Relaxed structures: MgCu2GeTe4

In MgCu2GeTe4, every Ge atom was replaced by Si or Sn. Each began in the structure of MgCu2GeTe4, and the atoms and the lattice relaxed within its symmetry.

MgCu2GeTe4 (I-4), relaxed in PBE (CP2K):
{"group": "I-4", "cell": {"a": 6.197, "c": 12.404}, "sites": [["Cu", "2a", 0, 0, 0], ["Cu", "2d", 0, 0.5, 0.75], ["Ge", "2b", 0, 0, 0.5], ["Mg", "2c", 0, 0.5, 0.25], ["Te", "8g", 0.2287, 0.74, 0.8777]]}

MgCu2SiTe4 (I-4), relaxed in PBEsol (VASP):
{"group": "I-4", "cell": {"a": 6.011, "c": 12.075}, "sites": [["Cu", "2a", 0, 0, 0], ["Cu", "2d", 0, 0.5, 0.75], ["Mg", "2c", 0, 0.5, 0.25], ["Si", "2b", 0, 0, 0.5], ["Te", "8g", 0.2327, 0.2645, 0.6194]]}

MgCu2SiTe4 (I-4), relaxed in PBE (CP2K):
{"group": "I-4", "cell": {"a": 6.143, "c": 12.278}, "sites": [["Cu", "2a", 0, 0, 0], ["Cu", "2d", 0, 0.5, 0.75], ["Mg", "2c", 0, 0.5, 0.25], ["Si", "2b", 0, 0, 0.5], ["Te", "8g", 0.2318, 0.2623, 0.6191]]}

MgCu2SnTe4 (I-4), relaxed in PBEsol (VASP):
{"group": "I-4", "cell": {"a": 6.169, "c": 12.331}, "sites": [["Cu", "2a", 0, 0, 0], ["Cu", "2d", 0, 0.5, 0.75], ["Mg", "2c", 0, 0.5, 0.25], ["Sn", "2b", 0, 0, 0.5], ["Te", "8g", 0.2159, 0.7515, 0.873]]}

MgCu2SnTe4 (I-4), relaxed in PBE (CP2K):
{"group": "I-4", "cell": {"a": 6.307, "c": 12.604}, "sites": [["Cu", "2a", 0, 0, 0], ["Cu", "2d", 0, 0.5, 0.75], ["Mg", "2c", 0, 0.5, 0.25], ["Sn", "2b", 0, 0, 0.5], ["Te", "8g", 0.2169, 0.7518, 0.8729]]}

MgCu2SnTe4 (I-4), held on the lattice of MgCu2GeTe4, relaxed in PBEsol (VASP):
{"group": "I-4", "cell": {"a": 6.061, "c": 12.158}, "sites": [["Cu", "2a", 0, 0, 0], ["Cu", "2d", 0, 0.5, 0.75], ["Mg", "2c", 0, 0.5, 0.25], ["Sn", "2b", 0, 0, 0.5], ["Te", "8g", 0.2158, 0.7526, 0.8727]]}

MgCu2SnTe4 (I-4), held on the lattice of MgCu2GeTe4, relaxed in PBE (CP2K):
{"group": "I-4", "cell": {"a": 6.197, "c": 12.404}, "sites": [["Cu", "2a", 0, 0, 0], ["Cu", "2d", 0, 0.5, 0.75], ["Mg", "2c", 0, 0.5, 0.25], ["Sn", "2b", 0, 0, 0.5], ["Te", "8g", 0.2169, 0.7528, 0.8726]]}
